Monoclinic Ir2GeSi from first principles

This crystal was derived from Ni2GeSi (P21/m; itself made from NiSi by substitution) by replacing Ni by Ir.

Method
VASP relaxed the cell in PBEsol, with PBE PAW potentials (Si, Ge_d, Ir), a 500 eV cutoff, Gaussian smearing of 0.1 eV. A copy was also relaxed with the machine-learned potential MACE-MPA-0.

Computing times, on virtual CPUs of a shared server
Method | k-points | One run
PBEsol (VASP) | 7×11×7 | 2.2 min on 4 CPUs
r2SCAN (VASP) | 7×11×7 | 5.8 min on 8 CPUs
MACE-MPA-0 | n/a | under 1 s on 1 CPU
One run is the wall time to compute the 8-atom cell from scratch, at fixed geometry with those k-points, plus any analysis of its bands, orbitals and charges, which differs between methods.

The density of states is a broadened average over interpolated bands, and can be 20% or more from the value at the Fermi level itself.

Structure
The crystal is monoclinic (P21/m). Its primitive cell in POSCAR format:
Ir2GeSi
1.0
5.5316 0 0.0088
0 -3.4136 0
0.0004 0 -6.2602
Si Ir Ge
2 4 2
Direct
0.317 0.75 0.9299
0.683 0.25 0.0701
0.5019 0.25 0.7159
0.4981 0.75 0.2841
0.0064 0.25 0.8071
0.9936 0.75 0.1929
0.8113 0.75 0.5721
0.1887 0.25 0.4279

Properties
Property | Method and value
Formation energy (eV/atom) | PBEsol gives −0.536, MACE-MPA-0 gives −0.518
Volume per atom (Å³) | PBEsol gives 14.78, MACE-MPA-0 gives 15.14
Bulk modulus (GPa) | MACE-MPA-0 gives 188
Density of states at E_F (states/eV per atom) | PBEsol gives 0.51

It has no band gap in PBEsol, and the states at the Fermi level are mainly Ir d.

Stability
At 0 K, MACE-MPA-0 finds no imaginary vibration in a supercell of 16 atoms.